Crystal record: CsIrTe2 (R-3m)

This crystal was derived from CsIrS2 (R-3m) by replacing S by Te.

How was it computed?
Our DFT code relaxed the cell in r2SCAN, with our DFT code's soft PAW datasets, plane waves to 500 eV, Gaussian smearing of 0.02 eV. That geometry also served for the hybrid HSE06 (VASP) and RPA@r2SCAN (VASP). A copy was also relaxed with PBEsol (our DFT code).

Computing times, on virtual CPUs of a shared AMD EPYC server
Method | k-points | One run
r2SCAN (our DFT code) | 8×8×8 | 47 s on 1 CPU
PBEsol (our DFT code) | 8×8×8 | 34 s on 1 CPU
MGGAC (VASP) | 8×8×8 | not given
mBJ (VASP) | 8×8×8 | not given
HSE06 (VASP) | 5×5×5 | not given
DD-RSH-CAM (our DFT code) | 5×5×5 | 41 s on 2 CPUs
RPA@r2SCAN (VASP) | n/a | not given
One run is the wall time to compute the 4-atom cell from scratch, at fixed geometry with those k-points, plus any analysis of its bands, orbitals and charges, which differs between methods. One run of DD-RSH-CAM (our DFT code) leaves out the run for its permittivity. The RPA's time for a cell covers about twenty starts of its program, on the primitive cell and several k-meshes, which count as one run.

Spin-orbit coupling is left out of the properties listed below, though the crystal holds Ir and Te. The RPA's numerical error is about 5 meV per atom in a crystal with a clear gap and 15 in one without, or at times three times that, so it doesn't resolve smaller differences.

Where are the atoms?
The crystal is trigonal (R-3m). Its primitive cell in POSCAR format:
CsIrTe2
1.0
2.08 3.6027 0
-2.08 3.6027 0
0 -2.4018 8.2737
Te Cs Ir
2 1 1
Direct
0.2175 0.2175 0.6524
0.7825 0.7825 0.3476
0 0 0
0.5 0.5 0.5

What does the calculation predict?
Band gap (eV): r2SCAN gives 1.13, HSE06 gives 1.59, PBEsol gives 0.80
Formation energy (eV/atom): r2SCAN gives −0.616, PBEsol gives −0.504, RPA@r2SCAN gives −0.611
Volume per atom (Å³): r2SCAN gives 31.00, PBEsol gives 29.86
Mean static permittivity: r2SCAN gives 13.2
Bulk modulus (GPa): PBEsol gives 50
Harmonic-mean electron mass (m_e): r2SCAN gives 0.256, PBEsol gives 0.209

In r2SCAN the gap is indirect; the valence edge is mainly Te p and Ir d.

What is known of its stability?
At 0 K, r2SCAN finds no imaginary vibration at the zone centre, though the machine-learned potential SevenNet-l3i5 finds a vibration that is very soft or unstable.